Mg3Ag2Ga9 (Immm)

The starting structure is a calculated one from the Alexandria database (agm003359098).

The geometry is from r2SCAN (our DFT code, 500 eV cutoff) under symmetry constraints. Values from PBEsol (our DFT code) and the machine-learned potential PET-OMAD-S follow a separate relaxation.

Computing times, on virtual CPUs of a shared AMD EPYC server
Method | k-points | One run
r2SCAN (our DFT code) | 7×7×7 | 82 s on 2 CPUs
r2SCAN (VASP) | 7×7×7 | not given
PBEsol (our DFT code) | 7×7×7 | 1.8 min on 1 CPU
r2SCAN+SOC (our DFT code) | 7×7×7 | 76 s on 6 CPUs
HSE06 (our DFT code) | 7×7×7 | 54 s on 16 CPUs
PET-OMAD-S | n/a | under 1 s on 1 CPU
One run is the wall time to compute the 14-atom cell from scratch, at fixed geometry with those k-points, plus any analysis of its bands, orbitals and charges, which differs between methods.

The density of states is a broadened average over interpolated bands, and can be 20% or more from the value at the Fermi level itself. The k-mesh alone can make changes of about 3% in the density of states, so its trend here is hardly resolved.

Orthorhombic, Immm (No. 71), with a = 4.327 Å, b = 9.623 Å, c = 12.120 Å
Mg 2a (0, 0, 0), 4i (0, 0, 0.2901)
Ga 2d (0, 1/2, 0), 8l (0, 0.282, 0.1468), 8l (0, 0.371, 0.3509)
Ag 4h (0, 0.164, 1/2)

Method | Formation energy (eV/atom) | Bulk modulus (GPa) | Density of states within 0.4 eV of E_F (states/eV per atom)
r2SCAN | −0.062 | n/a | 0.26
PBEsol | −0.106 | 67 | 0.29
PET-OMAD-S | −0.103 | 62 | n/a

At 0 K, PBEsol finds no imaginary vibration at the zone centre, though PET-OMAD-S finds it unstable, with imaginary vibration in a supercell of 28 atoms (down to 27i cm⁻¹).